Relaxed structures: Cd4Zn4SSe7

In Cd4Zn4SSe7, one Cd atom in 8 (site 4 of 4) was replaced by Hg or Tl. All runs used one cell of 32 atoms, in which the atoms and the lattice relaxed.

Cd4Zn4SSe7 (Pm), relaxed in r2SCAN:
{"group": "Pm", "cell": {"a": 6.76, "b": 4.114, "c": 14.502, "beta": 90.08}, "sites": [["Cd", "1a", 0.5012, 0, 0.6626], ["Cd", "1b", 0.001, 0.5, 0.0883], ["Cd", "1b", 0.0045, 0.5, 0.5707], ["Cd", "1b", 0.4981, 0.5, 0.9232], ["S", "1b", 0.1327, 0.5, 0.4046], ["Se", "1a", 0.1128, 0, 0.6724], ["Se", "1a", 0.1409, 0, 0.1809], ["Se", "1a", 0.634, 0, 0.3362], ["Se", "1a", 0.6388, 0, 0.8321], ["Se", "1b", 0.1085, 0.5, 0.9123], ["Se", "1b", 0.6103, 0.5, 0.0979], ["Se", "1b", 0.6136, 0.5, 0.5637], ["Zn", "1a", 0.0078, 0, 0.3381], ["Zn", "1a", 0.5051, 0, 0.1781], ["Zn", "1a", 0.9987, 0, 0.8329], ["Zn", "1b", 0.485, 0.5, 0.4058]]}

Cd4Zn4SSe7 (Pm), relaxed in PBEsol:
{"group": "Pm", "cell": {"a": 6.715, "b": 4.086, "c": 14.379, "beta": 90.07}, "sites": [["Cd", "1a", 0.5013, 0, 0.6625], ["Cd", "1b", 0.0009, 0.5, 0.0885], ["Cd", "1b", 0.0046, 0.5, 0.5707], ["Cd", "1b", 0.498, 0.5, 0.9229], ["S", "1b", 0.1319, 0.5, 0.4047], ["Se", "1a", 0.1134, 0, 0.6721], ["Se", "1a", 0.1408, 0, 0.1808], ["Se", "1a", 0.6335, 0, 0.3366], ["Se", "1a", 0.6388, 0, 0.8321], ["Se", "1b", 0.109, 0.5, 0.9126], ["Se", "1b", 0.6107, 0.5, 0.0975], ["Se", "1b", 0.6144, 0.5, 0.5639], ["Zn", "1a", 0.0071, 0, 0.3386], ["Zn", "1a", 0.5054, 0, 0.1779], ["Zn", "1a", 0.9993, 0, 0.833], ["Zn", "1b", 0.4838, 0.5, 0.4058]]}

Cd4Zn4SSe7 (Pm), relaxed in r2SCAN+D4:
{"group": "Pm", "cell": {"a": 6.734, "b": 4.096, "c": 14.453, "beta": 90.09}, "sites": [["Cd", "1a", 0.5013, 0, 0.6626], ["Cd", "1b", 0.0012, 0.5, 0.0883], ["Cd", "1b", 0.0046, 0.5, 0.5705], ["Cd", "1b", 0.4981, 0.5, 0.9234], ["S", "1b", 0.1327, 0.5, 0.4045], ["Se", "1a", 0.1127, 0, 0.6725], ["Se", "1a", 0.141, 0, 0.1811], ["Se", "1a", 0.6342, 0, 0.3363], ["Se", "1a", 0.6388, 0, 0.8321], ["Se", "1b", 0.1085, 0.5, 0.9124], ["Se", "1b", 0.6103, 0.5, 0.0979], ["Se", "1b", 0.6136, 0.5, 0.5634], ["Zn", "1a", 0.0075, 0, 0.3383], ["Zn", "1a", 0.5052, 0, 0.1782], ["Zn", "1a", 0.9988, 0, 0.8329], ["Zn", "1b", 0.4848, 0.5, 0.4056]]}

Hg substituting for Cd (site 4 of 4) in Cd4Zn4SSe7 (Pm), 1 in 8, relaxed in r2SCAN:
32
Lattice="-6.766 4.114 -0.005 6.766 4.114 0.005 -0.0107 -4.114 -14.5107" pbc="T T T"
Cd -0.01 -2.057 -13.221
Cd -0.028 2.057 -13.236
Se 2.632 -2.057 -13.089
Se 2.614 2.057 -13.066
Zn -3.424 0.004 -11.925
Se -0.963 0 -11.886
Zn 3.342 -0.004 -11.92
Se -0.963 4.114 -11.886
Se -4.298 0.001 -9.634
Zn -0.061 0 -9.604
Se 2.468 -0.001 -9.629
Zn -0.061 4.114 -9.604
Zn -3.289 2.057 -8.623
S -0.906 2.057 -8.64
Zn 3.477 2.057 -8.62
S 5.86 2.057 -8.636
Se -4.161 2.057 -6.337
Se 2.61 2.057 -6.332
Cd -0.032 2.057 -6.231
Cd -0.038 6.171 -6.231
Cd -3.395 4.112 -4.903
Cd 3.371 4.116 -4.898
Se -0.77 0.001 -4.757
Se -0.77 4.113 -4.757
Zn 0.006 -0.009 -2.43
Se -4.328 4.117 -2.448
Zn 0.006 4.123 -2.43
Se 2.438 4.111 -2.443
Se -0.702 2.057 -1.271
Se -0.743 6.171 -1.275
Hg -3.345 2.057 -1.092
Cd 3.388 2.057 -1.115

Hg substituting for Cd (site 4 of 4) in Cd4Zn4SSe7 (Pm), 1 in 8, relaxed in PBEsol:
32
Lattice="-6.7206 4.0867 -0.0047 6.7206 4.0867 0.0047 -0.01 -4.0867 -14.3883" pbc="T T T"
Cd -0.007 -2.043 -13.107
Cd -0.025 2.043 -13.12
Se 2.614 -2.043 -12.984
Se 2.596 2.043 -12.964
Zn -3.403 0.002 -11.828
Se -0.955 -0.001 -11.786
Zn 3.318 -0.002 -11.823
Se -0.955 4.088 -11.786
Se -4.266 0.001 -9.547
Zn -0.055 0 -9.516
Se 2.454 -0.001 -9.542
Zn -0.055 4.086 -9.516
Zn -3.258 2.043 -8.55
S -0.894 2.043 -8.566
S 5.826 2.043 -8.562
Zn 3.463 2.043 -8.548
Se -4.137 2.043 -6.28
Se 2.586 2.043 -6.276
Cd -0.034 2.043 -6.179
Cd -0.038 6.13 -6.178
Cd -3.374 4.086 -4.863
Cd 3.347 4.088 -4.859
Se -0.769 0.001 -4.722
Se -0.769 4.086 -4.722
Zn 0.001 -0.008 -2.408
Se -4.3 4.092 -2.428
Zn 0.001 4.094 -2.408
Se 2.421 4.082 -2.423
Se -0.703 2.043 -1.256
Se -0.739 6.13 -1.26
Hg -3.326 2.043 -1.094
Cd 3.369 2.043 -1.109

Hg substituting for Cd (site 4 of 4) in Cd4Zn4SSe7 (Pm), 1 in 8, relaxed in r2SCAN+D4:
32
Lattice="-6.7396 4.0954 -0.005 6.7396 4.0954 0.005 -0.0105 -4.0954 -14.4612" pbc="T T T"
Cd -0.011 -2.048 -13.176
Cd -0.03 2.048 -13.192
Se 2.621 -2.048 -13.044
Se 2.602 2.048 -13.02
Zn -3.411 0.004 -11.884
Zn 3.329 -0.004 -11.879
Se -0.96 0 -11.843
Se -0.96 4.096 -11.843
Se -4.283 0.001 -9.601
Zn -0.059 0 -9.569
Se 2.457 -0.001 -9.596
Zn -0.059 4.095 -9.569
Zn -3.274 2.048 -8.597
S -0.902 2.048 -8.612
Zn 3.465 2.048 -8.594
S 5.837 2.048 -8.609
Se -4.144 2.048 -6.32
Se 2.6 2.048 -6.314
Cd -0.032 2.048 -6.213
Cd -0.038 6.143 -6.212
Cd -3.382 4.093 -4.885
Cd 3.357 4.098 -4.881
Se -0.765 0.001 -4.74
Se -0.765 4.094 -4.74
Zn 0.005 -0.01 -2.422
Se -4.311 4.097 -2.44
Zn 0.005 4.105 -2.422
Se 2.428 4.094 -2.435
Se -0.697 2.048 -1.266
Se -0.741 6.143 -1.27
Hg -3.33 2.048 -1.083
Cd 3.374 2.048 -1.11

Tl substituting for Cd (site 4 of 4) in Cd4Zn4SSe7 (Pm), 1 in 8, spin-polarized, relaxed in r2SCAN:
32
Lattice="-6.7785 4.1231 0.0012 6.7785 4.1231 -0.0012 0.0027 -4.1231 -14.6471" pbc="T T T"
Cd 0.006 -2.062 -13.337
Cd -0.041 2.062 -13.314
Se 2.663 -2.062 -13.206
Se 2.581 2.062 -13.022
Zn -3.425 0.02 -11.979
Se -0.961 -0.013 -11.978
Zn 3.353 -0.02 -11.98
Se -0.961 4.136 -11.978
Se -4.302 0.022 -9.695
Zn -0.056 -0.001 -9.688
Se 2.476 -0.022 -9.697
Zn -0.056 4.124 -9.688
Zn -3.284 2.062 -8.671
S -0.899 2.062 -8.713
Zn 3.488 2.062 -8.737
S 5.876 2.062 -8.719
Se 2.611 2.062 -6.462
Se -4.162 2.062 -6.385
Cd -0.03 2.062 -6.291
Cd -0.032 6.185 -6.299
Cd 3.401 4.096 -5.019
Cd -3.377 4.15 -5.018
Se -0.759 -0.002 -4.81
Se -0.759 4.125 -4.81
Se 2.44 3.949 -2.583
Se -4.339 4.297 -2.582
Zn 0.015 0.03 -2.471
Zn 0.015 4.093 -2.471
Se -0.67 2.062 -1.26
Se -0.655 6.185 -1.28
Tl -3.504 2.062 -1.14
Cd 3.487 2.062 -1.072

Tl substituting for Cd (site 4 of 4) in Cd4Zn4SSe7 (Pm), 1 in 8, spin-polarized, relaxed in PBEsol:
32
Lattice="-6.728 4.0958 -0.0028 6.728 4.0958 0.0028 -0.0058 -4.0958 -14.5153" pbc="T T T"
Cd -0.022 -2.048 -13.225
Cd -0.009 2.048 -13.178
Se 2.617 -2.048 -13.075
Se 2.597 2.048 -12.959
Zn -3.4 0.018 -11.882
Se -0.95 -0.008 -11.87
Zn 3.328 -0.018 -11.879
Se -0.95 4.103 -11.87
Se -4.268 0.018 -9.609
Zn -0.053 0 -9.59
Se 2.46 -0.018 -9.606
Zn -0.053 4.095 -9.59
Zn 3.472 2.048 -8.659
Zn -3.255 2.048 -8.596
S -0.891 2.048 -8.632
S 5.838 2.048 -8.634
Se 2.582 2.048 -6.401
Se -4.14 2.048 -6.322
Cd -0.038 2.048 -6.233
Cd -0.039 6.144 -6.239
Cd -3.359 4.126 -4.973
Cd 3.369 4.066 -4.971
Se -0.762 -0.002 -4.766
Se -0.762 4.097 -4.766
Se 2.41 3.852 -2.554
Se -4.318 4.339 -2.557
Zn -0.005 0.049 -2.44
Zn -0.005 4.047 -2.44
Se -0.614 6.144 -1.259
Tl -3.558 2.048 -1.216
Se -0.74 2.048 -1.241
Cd 3.517 2.048 -1.008

Tl substituting for Cd (site 4 of 4) in Cd4Zn4SSe7 (Pm), 1 in 8, spin-polarized, relaxed in r2SCAN+D4:
32
Lattice="-6.7498 4.1047 0.0008 6.7498 4.1047 -0.0008 0.0018 -4.1047 -14.5988" pbc="T T T"
Cd -0.002 -2.052 -13.297
Cd -0.039 2.052 -13.27
Se 2.647 -2.052 -13.162
Se 2.574 2.052 -12.98
Zn -3.411 0.023 -11.939
Se -0.957 -0.012 -11.935
Zn 3.339 -0.023 -11.94
Se -0.957 4.117 -11.935
Se -4.285 0.023 -9.663
Zn -0.054 0 -9.653
Se 2.465 -0.023 -9.664
Zn -0.054 4.105 -9.653
S -0.894 2.052 -8.685
Zn 3.475 2.052 -8.715
S 5.852 2.052 -8.692
Zn -3.268 2.052 -8.644
Se -4.145 2.052 -6.367
Se 2.601 2.052 -6.446
Cd -0.03 2.052 -6.272
Cd -0.034 6.157 -6.281
Cd -3.363 4.132 -5.001
Cd 3.386 4.077 -5.002
Se -0.754 -0.002 -4.792
Se -0.754 4.107 -4.792
Se 2.43 3.923 -2.574
Se -4.32 4.286 -2.574
Zn 0.013 0.034 -2.461
Zn 0.013 4.071 -2.461
Se -0.683 2.052 -1.255
Se -0.643 6.157 -1.275
Tl -3.508 2.052 -1.14
Cd 3.482 2.052 -1.06
